Relaxed structures: LaBO3

Films of LaBO3 with (010) faces were cut to different thicknesses. Each has the bulk's composition, and bare surfaces. The in-plane lattice was held at the bulk's, and all atoms relaxed.

LaBO3 (Pnma), relaxed in PBEsol (Quantum ESPRESSO):
{"group": "Pnma", "cell": {"a": 5.804, "b": 5.087, "c": 8.22}, "sites": [["B", "4c", 0.0835, 0.75, 0.2604], ["La", "4c", 0.2437, 0.75, 0.9155], ["O", "4c", 0.0973, 0.75, 0.4272], ["O", "8d", 0.0882, 0.5162, 0.1755]]}

The (010) surface of LaBO3 (Pnma), 5.1 Å film, relaxed in PBEsol (Quantum ESPRESSO):
20
Lattice="8.2196 0 0 0 5.8039 0 0 0 17.9249" pbc="T T F"
O 1.357 0.814 6.683
O 2.753 3.716 6.683
B 2.157 0.598 7.732
B 1.953 3.5 7.732
O 3.54 0.63 7.807
O 0.57 3.532 7.807
La 7.766 1.435 7.856
La 4.564 4.337 7.856
O 5.614 2.429 8.899
O 6.715 5.331 8.899
O 1.504 0.473 9.026
O 2.606 3.374 9.026
La 3.656 1.467 10.068
O 7.65 2.272 10.118
La 0.454 4.369 10.068
O 4.679 5.173 10.118
B 6.267 2.303 10.193
B 6.063 5.205 10.193
O 5.466 2.088 11.242
O 6.863 4.99 11.242

The (010) surface of LaBO3 (Pnma), 7.6 Å film, relaxed in PBEsol (Quantum ESPRESSO):
30
Lattice="8.2196 0 0 0 5.8039 0 0 0 20.4689" pbc="T T F"
O 1.448 0.928 6.617
O 2.662 3.83 6.617
B 2.24 0.567 7.639
B 1.869 3.469 7.639
O 3.617 0.552 7.785
O 0.493 3.454 7.785
La 7.839 1.321 7.867
La 4.49 4.223 7.867
O 1.548 0.347 8.895
O 2.561 3.249 8.895
O 5.581 2.355 9.032
O 6.748 5.257 9.032
La 3.398 1.375 10.234
O 7.64 2.152 10.234
B 6.256 2.326 10.234
La 0.712 4.277 10.234
O 4.69 5.053 10.234
B 6.073 5.228 10.234
O 5.581 2.355 11.437
O 6.748 5.257 11.437
O 1.548 0.347 11.574
O 2.561 3.249 11.574
La 7.839 1.321 12.602
La 4.49 4.223 12.602
O 3.617 0.552 12.684
O 0.493 3.454 12.684
B 2.24 0.567 12.83
B 1.869 3.469 12.83
O 1.448 0.928 13.851
O 2.662 3.83 13.851

The (010) surface of LaBO3 (Pnma), 10.2 Å film, relaxed in PBEsol (Quantum ESPRESSO):
40
Lattice="8.2196 0 0 0 5.8039 0 0 0 23.0129" pbc="T T F"
O 1.448 1.04 6.649
O 2.662 3.941 6.649
B 2.23 0.684 7.68
B 1.88 3.586 7.68
O 3.602 0.684 7.831
O 0.507 3.586 7.831
La 7.832 1.457 7.873
La 4.497 4.359 7.873
O 1.536 0.459 8.936
O 2.574 3.36 8.936
O 5.595 2.473 8.96
O 6.734 5.374 8.96
O 7.634 2.306 10.22
B 6.256 2.426 10.169
O 4.695 5.208 10.22
B 6.074 5.328 10.169
La 3.399 1.495 10.257
La 0.711 4.397 10.257
O 5.546 2.37 11.349
O 6.783 5.272 11.349
O 1.436 0.532 11.663
O 2.674 3.433 11.663
B 2.146 0.476 12.844
O 3.524 0.596 12.793
La 7.509 1.406 12.755
B 1.964 3.378 12.844
O 0.585 3.498 12.793
La 4.82 4.308 12.755
O 1.485 0.429 14.053
O 5.645 2.443 14.077
O 2.624 3.331 14.053
O 6.684 5.345 14.077
La 3.723 1.445 15.14
La 0.387 4.347 15.14
O 7.712 2.218 15.182
O 4.617 5.12 15.182
B 6.34 2.218 15.333
B 5.99 5.12 15.333
O 5.558 1.862 16.364
O 6.772 4.764 16.364
